BaAl2Si2 (P-3m1)

The starting structure is a calculated one from the Alexandria database (agm002133671).

We optimised the atoms and lattice with plane-wave PBEsol in our DFT code, keeping the symmetry.

Computing times, on virtual CPUs of a shared Intel Xeon server
Method | k-points | One run
PBEsol (our DFT code) | 10×10×5 | 34 s on 1 CPU
r2SCAN (our DFT code) | 10×10×5 | 46 s on 1 CPU
SCAN+rVV10 (VASP) | 10×10×5 | not given
HSE06 (our DFT code) | 8×8×4 | 66 s on 2 CPUs
HISS+SOC (our DFT code) | 8×8×4 | 2.9 min on 6 CPUs
One run is the wall time to compute the 5-atom cell from scratch, at fixed geometry with those k-points, plus any analysis of its bands, orbitals and charges, which differs between methods.

The plasma energy is the unscreened one, from the bands' slopes on the Fermi surface, which was sampled on a fine grid of its own, and not on the k-mesh. It is not the plasmon's energy, which is shifted by transitions between bands. Among metals that have been measured, Drude fits to optical data mostly come within 10% of such values for simple and noble metals. They are up to about 40% lower for transition metals and their compounds, and lower still for strongly correlated ones. The mean over directions is a root mean square, and can be far from the value in any one direction: here the values in the basal plane and along c differ by a factor of up to 1.7. The product ρλ of resistivity and mean free path follows from the Fermi surface alone, which was sampled on a fine grid of its own, and not on the k-mesh. It assumes one mean free path λ for all electrons, and gives neither ρ nor λ by itself. The smaller it is, the less resistivity a thin film's or wire's surfaces add. As a guide to real films it is rough: among metals that have been measured, fits to resistivity against thickness match it for some, and are larger for most, at times tenfold. The mean over directions is a harmonic one, and can be far from the value in any one direction: here the values in the basal plane and along c differ by a factor of up to 2.1.

Method | Formation energy (eV/atom) | Volume per atom (Å³) | Drude plasma energy (mean over directions), in eV | Resistivity times mean free path, ρλ (mean over directions), in 10⁻¹⁶ Ω m²
PBEsol | −0.293 | 23.61 | 2.07 | 57.5

It has no band gap in PBEsol. It has none in HSE06 or HISS+SOC either.

At 0 K, PBEsol finds no imaginary vibration in a supercell of 160 atoms.

The crystal is trigonal (P-3m1). Its primitive cell in fractional coordinates:
a, b, c = 4.218, 4.218, 7.662 Å; α, β, γ = 90°, 90°, 120°
Al 0.3333 0.6667 0.3777
Al 0.6667 0.3333 0.6223
Si 0.3333 0.6667 0.7154
Si 0.6667 0.3333 0.2846
Ba 0 0 0